CdSn2ZnO4 (P4mm)

CdSn2ZnO4 was derived from MgSn2ZnO4 (P4mm; itself made from SnO by substitution) by replacing Mg by Cd.

PBE+D3(BJ): plane-wave DFT (VASP), gave the structure
PBE0@PBE: hybrid DFT (GPAW), at the PBE+D3(BJ) geometry
SevenNet-0+D3(BJ): machine-learned potential, relaxed for itself

Computing times, on virtual CPUs of a shared server
Method | k-points | One run
PBE+D3(BJ) (VASP) | 9×9×5 | not given
r2SCAN (VASP) | 9×9×5 | not given
PBE0@PBE (GPAW) | 5×5×3 | 5.8 min on 8 CPUs
SevenNet-0+D3(BJ) | n/a | under 1 s on 1 CPU
One run is the wall time to compute the 8-atom cell from scratch, at fixed geometry with those k-points, plus any analysis of its bands, orbitals and charges, which differs between methods.

A machine-learned potential finds that this structure, once disturbed, distorts and gains at least 128 meV per atom. In PBE+D3(BJ), the valence edge lies off the points of symmetry and was only roughly located, which at times puts the hole mass 10% or more off.

data_CdSn2ZnO4
_symmetry_space_group_name_H-M 'P4mm'
_symmetry_Int_Tables_number 99
_cell_length_a 3.953
_cell_length_b 3.953
_cell_length_c 7.831
_cell_angle_alpha 90
_cell_angle_beta 90
_cell_angle_gamma 90
loop_
_atom_site_label
_atom_site_fract_x
_atom_site_fract_y
_atom_site_fract_z
O1 0 0.5 0.9439
O2 0 0.5 0.5289
Cd1 0 0 0.6621
Zn1 0.5 0.5 0.8923
Sn1 0 0 0.1003
Sn2 0.5 0.5 0.3997

Property | Method and value
Band gap (eV) | PBE+D3(BJ) gives 1.06, PBE0@PBE gives 2.23
Formation energy (eV/atom) | PBE+D3(BJ) gives −1.137, SevenNet-0+D3(BJ) gives −1.184
Volume per atom (Å³) | PBE+D3(BJ) gives 15.30, SevenNet-0+D3(BJ) gives 14.84
Harmonic-mean electron mass (m_e) | PBE+D3(BJ) gives 0.460
Harmonic-mean hole mass (m_e) | PBE+D3(BJ) gives 0.68

In PBE+D3(BJ) the gap is indirect; the valence edge is mainly O p and Sn s; the conduction edge is mainly Sn p and O p.

At 0 K, SevenNet-0+D3(BJ) finds a vibration that is very soft or unstable.